Orthorhombic SrAgAl2Si from first principles

The starting structure is a calculated one from the Alexandria database (agm005003273).

We optimised the atoms and lattice with plane-wave r2SCAN in our DFT code, keeping the symmetry. For comparison we relaxed it with PBEsol (our DFT code) and the machine-learned potential PET-MAD-S 1.6.

Computing times, on virtual CPUs of a shared AMD EPYC server
Method | k-points | One run
r2SCAN (our DFT code) | 10×10×10 | 1.7 min on 1 CPU
r2SCAN (VASP) | 10×10×10 | not given
PBEsol (our DFT code) | 10×10×10 | 51 s on 1 CPU
v2-sregTM (VASP) | 10×10×10 | not given
r2SCAN+SOC (our DFT code) | 10×10×10 | 97 s on 2 CPUs
HSE06 (our DFT code) | 10×10×10 | 53 s on 8 CPUs
HSE12s (our DFT code) | 10×10×10 | 57 s on 8 CPUs
PET-MAD-S 1.6 | n/a | under 1 s on 1 CPU
One run is the wall time to compute the 5-atom cell from scratch, at fixed geometry with those k-points, plus any analysis of its bands, orbitals and charges, which differs between methods.

The density of states is a broadened average over interpolated bands, and can be 20% or more from the value at the Fermi level itself.

data_SrAgAl2Si
_symmetry_space_group_name_H-M 'Imm2'
_symmetry_Int_Tables_number 44
_cell_length_a 4.233
_cell_length_b 4.44
_cell_length_c 11.072
_cell_angle_alpha 90
_cell_angle_beta 90
_cell_angle_gamma 90
loop_
_atom_site_label
_atom_site_fract_x
_atom_site_fract_y
_atom_site_fract_z
Al1 0 0 0.3831
Al2 0 0.5 0.2448
Si1 0 0 0.61
Sr1 0 0 0.0004
Ag1 0.5 0 0.2442

At 0 K, PBEsol finds no imaginary vibration at the zone centre.

Property | Method and value
Formation energy (eV/atom) | r2SCAN gives −0.337, PBEsol gives −0.342, PET-MAD-S 1.6 gives −0.327
Volume per atom (Å³) | r2SCAN gives 20.81, PBEsol gives 20.23, PET-MAD-S 1.6 gives 20.75
Bulk modulus (GPa) | PBEsol gives 71, PET-MAD-S 1.6 gives 67
Density of states at E_F (states/eV per atom) | r2SCAN gives 0.22, PBEsol gives 0.22
Shear modulus (GPa) | PBEsol gives 49, PET-MAD-S 1.6 gives 43
Debye temperature from elasticity (K) | PBEsol gives 395, PET-MAD-S 1.6 gives 374
Highest phonon at Γ (cm⁻¹) | PBEsol gives 382, PET-MAD-S 1.6 gives 372

It has no band gap in r2SCAN. It has none in HSE06 or HSE12s either.